Computed properties of MnNiTiO4 (Imma)

MnNiTiO4 was derived from Fe2TiO4 (Fd-3m) by replacing Fe by Ni, then replacing 50% of the Ni by Mn in an ordered pattern.

How was it computed?
PBEsol: plane-wave DFT (VASP), gave the structure
SevenNet-0: machine-learned potential, relaxed for itself

Computing times, on virtual CPUs of a shared server
Method | k-points | One run
PBEsol (VASP) | 7×7×7 | 3.2 min on 12 CPUs
LAK (VASP) | 7×7×7 | 14 min on 16 CPUs
SevenNet-0 | n/a | under 1 s on 1 CPU
One run is the wall time to compute the 14-atom cell from scratch, at fixed geometry with those k-points, plus any analysis of its bands, orbitals and charges, which differs between methods.

PBEsol often misses the gap of magnetic compounds like this one. The formation energy's elemental references include antiferromagnetic fcc Mn. Bulk MnNiTiO4 was computed with parallel spins. At its relaxed geometry under PBEsol, one antiparallel start ends about 20 meV per magnetic atom lower, so the moment, gap and stability given are not the ground state's.

Where are the atoms?
The crystal is orthorhombic (Imma). Its primitive cell in fractional coordinates:
a, b, c = 5.977, 5.927, 5.927 Å; α, β, γ = 60.52°, 59.72°, 59.72°
O 0.3745 0.3767 0.3767
O 0.3779 0.8733 0.8733
O 0.376 0.3831 0.8648
O 0.874 0.3852 0.8669
O 0.8721 0.3767 0.3767
O 0.8755 0.8733 0.8733
O 0.376 0.8648 0.3831
O 0.874 0.8669 0.3852
Ti 0.25 0.25 0.25
Ti 0 0 0
Ni 0.625 0.625 0.625
Ni 0.125 0.625 0.625
Mn 0.625 0.625 0.125
Mn 0.625 0.125 0.625

What does the calculation predict?
Formation energy (eV/atom): PBEsol gives −1.910
Spin moment per atom (μB): PBEsol gives 0.96
Volume per atom (Å³): PBEsol gives 10.60, SevenNet-0 gives 11.28

It has no band gap in PBEsol, and the states at the Fermi level are mainly Ni d and Mn d. LAK in the program VASP disagrees on the band gap, giving 0.78 eV. Local-orbital LDA in the program CP2K has no result, as it didn't converge within the allowed steps.

What is known of its stability?
At 0 K, SevenNet-0 finds no imaginary vibration at the zone centre. Its PBEsol energy of mixing from Ni2TiO4 and Mn2TiO4 in the Fd-3m structure is −3 meV/atom.